Relaxed structures: Zr3O

In Zr3O, one O atom in 6 was replaced by H or Br. All runs used one cell of 24 atoms, in which the atoms and the lattice relaxed.

H substituting for O in Zr3O (P6322), 1 in 6, relaxed in r2SCAN (our DFT code):
{"group": "R32", "cell": {"a": 9.794, "c": 15.604}, "sites": [["H", "3b", 0, 0, 0.5], ["O", "6c", 0, 0, 0.167], ["O", "9d", 0, 0.3359, 0], ["Zr", "18f", 0.1055, 0.2194, 0.2493], ["Zr", "18f", 0.106, 0.2196, 0.9165], ["Zr", "18f", 0.1075, 0.5527, 0.2492]]}

H substituting for O in Zr3O (P6322), 1 in 6, relaxed in PBEsol (our DFT code):
{"group": "R32", "cell": {"a": 9.671, "c": 15.48}, "sites": [["H", "3a", 0, 0, 0], ["O", "6c", 0, 0, 0.3332], ["O", "9e", 0, 0.3356, 0.5], ["Zr", "18f", 0.1061, 0.2199, 0.4167], ["Zr", "18f", 0.1062, 0.22, 0.7493], ["Zr", "18f", 0.1082, 0.5537, 0.7494]]}

H substituting for O in Zr3O (P6322), 1 in 6, relaxed in vdW-DF2 (VASP):
{"group": "R32", "cell": {"a": 9.97, "c": 15.935}, "sites": [["H", "3b", 0, 0, 0.5], ["O", "6c", 0, 0, 0.1668], ["O", "9d", 0, 0.3366, 0], ["Zr", "18f", 0.1069, 0.2204, 0.249], ["Zr", "18f", 0.107, 0.2204, 0.9168], ["Zr", "18f", 0.1083, 0.5541, 0.2487]]}

H substituting for O in Zr3O (P6322), 1 in 6, relaxed in r2SCAN+rVV10 (our DFT code):
{"group": "R32", "cell": {"a": 9.766, "c": 15.563}, "sites": [["H", "3a", 0, 0, 0], ["O", "6c", 0, 0, 0.333], ["O", "9e", 0, 0.3359, 0.5], ["Zr", "18f", 0.1057, 0.2196, 0.7493], ["Zr", "18f", 0.1062, 0.2198, 0.4166], ["Zr", "18f", 0.1076, 0.5529, 0.7492]]}

H substituting for O in Zr3O (P6322), 1 in 6, relaxed in HSE06 (our DFT code):
{"group": "R32", "cell": {"a": 9.765, "c": 15.561}, "sites": [["H", "3a", 0, 0, 0], ["O", "6c", 0, 0, 0.3329], ["O", "9e", 0, 0.3364, 0.5], ["Zr", "18f", 0.1053, 0.2191, 0.749], ["Zr", "18f", 0.106, 0.2196, 0.4164], ["Zr", "18f", 0.1067, 0.5519, 0.7489]]}

Br substituting for O in Zr3O (P6322), 1 in 6, relaxed in r2SCAN (our DFT code):
{"group": "R32", "cell": {"a": 9.907, "c": 15.975}, "sites": [["Br", "3a", 0, 0, 0], ["O", "6c", 0, 0, 0.3303], ["O", "9e", 0, 0.3258, 0.5], ["Zr", "18f", 0.0895, 0.5528, 0.7611], ["Zr", "18f", 0.0979, 0.2185, 0.7515], ["Zr", "18f", 0.1031, 0.2139, 0.4135]]}

Br substituting for O in Zr3O (P6322), 1 in 6, relaxed in PBEsol (our DFT code):
{"group": "R32", "cell": {"a": 9.791, "c": 15.84}, "sites": [["Br", "3a", 0, 0, 0], ["O", "6c", 0, 0, 0.3304], ["O", "9e", 0, 0.3264, 0.5], ["Zr", "18f", 0.0892, 0.5529, 0.7608], ["Zr", "18f", 0.0983, 0.219, 0.7511], ["Zr", "18f", 0.1036, 0.2144, 0.4135]]}

Br substituting for O in Zr3O (P6322), 1 in 6, relaxed in vdW-DF2 (VASP):
{"group": "R32", "cell": {"a": 10.11, "c": 16.342}, "sites": [["Br", "3b", 0, 0, 0.5], ["O", "6c", 0, 0, 0.1701], ["O", "9d", 0, 0.3255, 0], ["Zr", "18f", 0.0864, 0.5536, 0.2618], ["Zr", "18f", 0.0982, 0.2183, 0.2523], ["Zr", "18f", 0.1035, 0.2141, 0.9129]]}

Br substituting for O in Zr3O (P6322), 1 in 6, relaxed in r2SCAN+rVV10 (our DFT code):
{"group": "R32", "cell": {"a": 9.879, "c": 15.927}, "sites": [["Br", "3a", 0, 0, 0], ["O", "6c", 0, 0, 0.3304], ["O", "9e", 0, 0.3259, 0.5], ["Zr", "18f", 0.0897, 0.553, 0.7609], ["Zr", "18f", 0.0982, 0.2188, 0.7514], ["Zr", "18f", 0.1034, 0.2141, 0.4135]]}

Br substituting for O in Zr3O (P6322), 1 in 6, relaxed in HSE06 (our DFT code):
{"group": "R32", "cell": {"a": 9.869, "c": 15.93}, "sites": [["Br", "3b", 0, 0, 0.5], ["O", "6c", 0, 0, 0.1695], ["O", "9d", 0, 0.3254, 0], ["Zr", "18f", 0.0905, 0.5524, 0.2613], ["Zr", "18f", 0.0982, 0.2183, 0.2515], ["Zr", "18f", 0.103, 0.2139, 0.9136]]}
